Crystal record: Cu3Pd5Sn3 (Cm)

Cu3Pd5Sn3 was built from Ag8Sn3 (C2/m) by replacing Ag by Pd, then replacing 37.5% of the Pd by Cu in an ordered pattern.

How was it computed?
r2SCAN: meta-GGA DFT, gave the structure
HSE06: hybrid DFT, relaxed for itself
PBEsol: plane-wave DFT, relaxed for itself
PET-OMat-S: machine-learned potential, relaxed for itself

Computing times, on virtual CPUs of a shared AMD EPYC server
Method | k-points | One run
r2SCAN | 9×9×3 | 3.3 min on 1 CPU
PBEsol | 9×9×3 | 2.3 min on 1 CPU
r2SCAN+rVV10 | 9×9×3 | 1.9 min on 1 CPU
HSE06 | 9×9×3 | 2.4 min on 8 CPUs
PET-OMat-S | n/a | under 1 s on 1 CPU
One run is the wall time to compute the 11-atom cell from scratch, at fixed geometry with those k-points, plus any analysis of its bands, orbitals and charges, which differs between methods.

HSE06 tends to make a metal's bands too wide and its moments too large, so a GGA is often nearer to measurement. The density of states is a broadened average over interpolated bands, and can be 20% or more from the value at the Fermi level itself.

Where are the atoms?
The crystal is monoclinic, Cm (No. 8), with a = 8.942 Å, b = 3.885 Å, c = 10.088 Å, β = 102.2°. Its sites are Cu 2a (0.828, 0, 0.7311), 2a (0.722, 0, 0.0867), 2a (0.636, 0, 0.4550); Pd 2a (0.172, 0, 0.2745), 2a (0.275, 0, 0.9132), 2a (0.372, 0, 0.5458), 2a (0.546, 0, 0.8151), 2a (0.449, 0, 0.1797); Sn 2a (0.001, 0, 0.0019), 2a (0.889, 0, 0.3517), 2a (0.110, 0, 0.6453).

What is known of its stability?
At 0 K, PET-OMat-S finds no imaginary vibration in a supercell of 44 atoms.

What does the calculation predict?
Property | r2SCAN | HSE06 | PBEsol | PET-OMat-S
Formation energy (eV/atom) | −0.305 | −0.475 | −0.347 | −0.333
Volume per atom (Å³) | 15.57 | 15.69 | 15.28 | 16.04
Bulk modulus (GPa) | n/a | n/a | n/a | 129
Density of states within 0.4 eV of E_F (states/eV per atom) | 0.34 | 0.28 | 0.36 | n/a

It has no band gap in r2SCAN, and the states at the Fermi level are mainly Sn p and Pd d. It has none in HSE06 either.